Computed properties of TlAgSe (P4/nmm)

TlAgSe was derived from KAgSe (P4/nmm) by replacing K by Tl.

How was it computed?
VASP relaxed the cell in HSE06, with PBE PAW potentials (Se, Ag, Tl_d), a 450 eV cutoff, Gaussian smearing of 0.02 eV, 25% exact exchange screened at 0.2 1/Å, and energies, forces and stresses corrected to twice the k-points along each axis by r2SCAN's change. A copy was also relaxed with r2SCAN (VASP) and r2SCAN+SOC (VASP).

Computing times, on virtual CPUs of a shared Intel Xeon server
Method | k-points | One run
HSE06 (VASP) | 5×5×3 | 8.7 min on 8 CPUs
r2SCAN (VASP) | 5×5×3 | 81 s on 1 CPU
r2SCAN+SOC (VASP) | 5×5×3 | 4.7 min on 2 CPUs
r2SCANh (VASP) | 4×4×2 | 1.8 min on 12 CPUs
One run is the wall time to compute the 6-atom cell from scratch, at fixed geometry with those k-points, plus any analysis of its bands, orbitals and charges, which differs between methods. Semilocal runs correct the energies, forces and stresses of HSE06 (VASP) and r2SCANh (VASP) for a coarse k-mesh, and a single run's time leaves them out.

What does the calculation predict?
Band gap (eV): HSE06 gives 1.03, r2SCAN gives 0.60, r2SCAN+SOC gives 0.53
Formation energy (eV/atom): HSE06 gives −0.322, r2SCAN gives −0.313
Volume per atom (Å³): HSE06 gives 26.80, r2SCAN gives 25.84, r2SCAN+SOC gives 25.73
Harmonic-mean electron mass (m_e): r2SCAN gives 0.171
Harmonic-mean hole mass (m_e): r2SCAN gives 0.60
Highest TO phonon at Γ (cm⁻¹): r2SCAN gives 143

In HSE06 the gap is indirect. LDA in the program GPAW disagrees on the band gap, giving 0.00 eV. PBEsol in the program VASP disagrees on the band gap, giving 0.11 eV.

What has been measured?
A sample of this composition has been made, with a cell that fits Pnma (Klepp, 1980).

What is known of its stability?
At 0 K, PBEsol in the program VASP finds almost no stiffness against one strain, though r2SCAN finds no imaginary vibration at the zone centre.

Where are the atoms?
The crystal is tetragonal, P4/nmm (No. 129, origin choice 1), with a = 4.367 Å, c = 8.432 Å. Its sites are Tl 2c (1/2, 0, 0.334); Se 2c (0, 1/2, 0.205); Ag 2a (0, 0, 0).